Orthorhombic EuRe2BSi from first principles

The starting structure is that of DyRe2SiC (Cmcm), with Dy replaced by Eu, and C replaced by B.

Method
VASP relaxed the atoms and the lattice in PBE+U, with PBE PAW potentials (B, Si, Eu, Re), a 520 eV cutoff, Gaussian smearing of 0.1 eV, U = 6 eV on Eu f and 7×7×4 k-points along the computed cell's own vectors. The spins are collinear and spin–orbit coupling is left out, so no moment has an orbital part. An atom's moment is the part within a sphere round it, so the atoms' moments needn't add up to the cell's. In a test, a search of spin orders like the one below ended with antiparallel spins for three in four known antiferromagnets, and with parallel ones for seven in eight ferromagnets.

Computing times, on virtual CPUs of a shared server
Method | k-points | Work | Runs | Total CPU time
PBE+U (VASP) | 7×7×4 | 1 cell of 10 atoms, relaxed | 10 | 42 h
A total includes any relaxation, mostly from another method's geometry, and further runs for band edges, spin states, other properties or references, whose cells and meshes can differ.

The PBE+U formation energy is against the pure elements, each relaxed by the same method, and has no fitted corrections. In a test on known compounds, such values lay typically 0.05 eV per atom from measured enthalpies, and over 0.18 in one case of ten. It doesn't show whether the crystal is stable against other compounds.

Structure
The crystal is orthorhombic, Cmcm (No. 63), with a = 4.216 Å, b = 10.678 Å, c = 7.474 Å. These and the sites are of the conventional cell, and the computed one has 10 atoms.

Element | Site | Position | Spin moment in PBE+U (μB)
B | 4a | 0, 0, 0 | 0.00
Si | 4c | 0, 0.2494, 3/4 | 0.00
Eu | 4c | 0, 0.4693, 1/4 | 6.63
Re | 8f | 0, 0.1879, 0.0687 | −0.03

Results
Property | Method and value
Net spin moment of the 10-atom cell | PBE+U gives 13.92 μB
Formation energy | PBE+U gives −0.189 eV/atom
Volume | PBE+U gives 16.82 Å³ per atom

In PBE+U the state given has parallel spins, and no gap or one of under 0.1 eV. Its spins started with sizes of 7 μB on Eu. The crystal was first relaxed from a start with parallel spins, and two other patterns of signs were then tried at that geometry. The first state is the one given. The nearest other had antiparallel spins that cancel, and lay within 1 meV per atom of Eu of it, above or below. So small a difference leaves the true order open. The relaxation kept the symmetry of the atoms and their starting spins. Any distortions of under 0.02 Å were then averaged out.